Crystal record: ZrPtGe (P-62m)

This crystal was built from ZrNiGe (P-62m) by replacing Ni by Pt.

How was it computed?
The geometry is from r2SCAN (our DFT code, 500 eV cutoff) under symmetry constraints. Single-point runs followed with the hybrid HSE06 (our DFT code). Values from PBEsol (our DFT code) follow a separate relaxation.

Computing times, on virtual CPUs of a shared AMD EPYC server
Method | k-points | One run
r2SCAN (our DFT code) | 6×6×8 | 52 s on 1 CPU
r2SCAN (GPAW) | 6×6×8 | not given
PBEsol (our DFT code) | 6×6×8 | 36 s on 1 CPU
SCAN+rVV10 (VASP) | 6×6×8 | not given
LAK (VASP) | 6×6×8 | not given
HSE06 (our DFT code) | 6×6×8 | 71 s on 8 CPUs
HISS+SOC (our DFT code) | 6×6×8 | 5 min on 16 CPUs
One run is the wall time to compute the 9-atom cell from scratch, at fixed geometry with those k-points, plus any analysis of its bands, orbitals and charges, which differs between methods.

HSE06 tends to make a metal's bands too wide and its moments too large, so a GGA is often nearer to measurement. The density of states is a broadened average over interpolated bands, and can be 20% or more from the value at the Fermi level itself.

Where are the atoms?
The crystal is hexagonal (P-62m). Its primitive cell in JSON:
{"lattice_angstrom": [[6.7462, 0.0, 0.0], [-3.3731, 5.8424, 0.0], [0.0, 0.0, 3.9317]], "species": ["Pt", "Pt", "Pt", "Ge", "Ge", "Ge", "Zr", "Zr", "Zr"], "fractional": [[0.7394, 0.0, 0.5], [0.2606, 0.2606, 0.5], [0.0, 0.7394, 0.5], [0.0, 0.0, 0.0], [0.3333, 0.6667, 0.5], [0.6667, 0.3333, 0.5], [0.4123, 0.0, 0.0], [0.5877, 0.5877, 0.0], [0.0, 0.4123, 0.0]]}

What is known of its stability?
At 0 K, PBEsol finds no imaginary vibration in a supercell of 144 atoms.

What does the calculation predict?
Property | Method and value
Formation energy (eV/atom) | r2SCAN gives −1.017, PBEsol gives −1.011
Volume per atom (Å³) | r2SCAN gives 17.22, PBEsol gives 16.86
Bulk modulus (GPa) | PBEsol gives 184
Density of states at E_F (states/eV per atom) | r2SCAN gives 0.37, HSE06 gives 0.30, PBEsol gives 0.41
Shear modulus (GPa) | PBEsol gives 55
Debye temperature from elasticity (K) | PBEsol gives 283

It has no band gap in r2SCAN, and the states at the Fermi level are mainly Zr d and Pt d. It has none in HSE06 or HISS+SOC either.

What has been measured?
A sample of this composition has been made, with a cell that fits Pnma (Ackerbauer, 2009).